Relaxed structures: NiTe2

Films of NiTe2 with (11-20) faces were cut to different thicknesses. Each has the bulk's composition, and bare surfaces. The in-plane lattice was held at the bulk's, and all atoms relaxed.

The (11-20) surface of NiTe2 (P-3m1), 3.9 Å film, relaxed in PBE (VASP):
6
Lattice="5.3331 0 0 0 6.7304 0 0 0 14.9319" pbc="T T F"
Te 1.557 1.556 6.568
Te 3.776 5.175 6.568
Ni 0 3.365 7.229
Ni 0 0 7.703
Te 3.776 1.81 8.364
Te 1.557 4.921 8.364

The (11-20) surface of NiTe2 (P-3m1), 5.8 Å film, relaxed in PBE (VASP):
9
Lattice="5.3331 0 0 0 6.7304 0 0 0 16.8639" pbc="T T F"
Te 1.066 1.15 6.449
Te 4.268 5.581 6.449
Ni 0 3.365 6.924
Ni 0 0 8.432
Te 3.696 2.21 8.432
Te 1.637 4.52 8.432
Ni 0 3.365 9.94
Te 1.066 1.15 10.415
Te 4.268 5.581 10.415

The (11-20) surface of NiTe2 (P-3m1), 7.7 Å film, relaxed in PBE (VASP):
12
Lattice="5.3331 0 0 0 6.7304 0 0 0 18.7958" pbc="T T F"
Te 1.017 1.126 6.391
Te 4.316 5.605 6.391
Ni 0 3.365 6.775
Ni 0 0 8.488
Te 3.935 2.219 8.491
Te 1.398 4.511 8.491
Te 1.398 1.146 10.304
Ni 0 3.365 10.308
Te 3.935 5.585 10.304
Ni 0 0 12.021
Te 4.316 2.239 12.405
Te 1.017 4.491 12.405

The (11-20) surface of NiTe2 (P-3m1), 9.7 Å film, relaxed in PBE (VASP):
15
Lattice="5.3331 0 0 0 6.7304 0 0 0 20.7277" pbc="T T F"
Te 1.053 1.152 6.417
Te 4.28 5.579 6.417
Ni 0 3.365 6.791
Ni 0 0 8.466
Te 3.923 2.207 8.468
Te 1.411 4.523 8.468
Te 1.287 1.154 10.364
Ni 0 3.365 10.364
Te 4.046 5.576 10.364
Ni 0 0 12.261
Te 3.923 2.207 12.259
Te 1.411 4.523 12.259
Ni 0 3.365 13.937
Te 1.053 1.152 14.311
Te 4.28 5.579 14.311
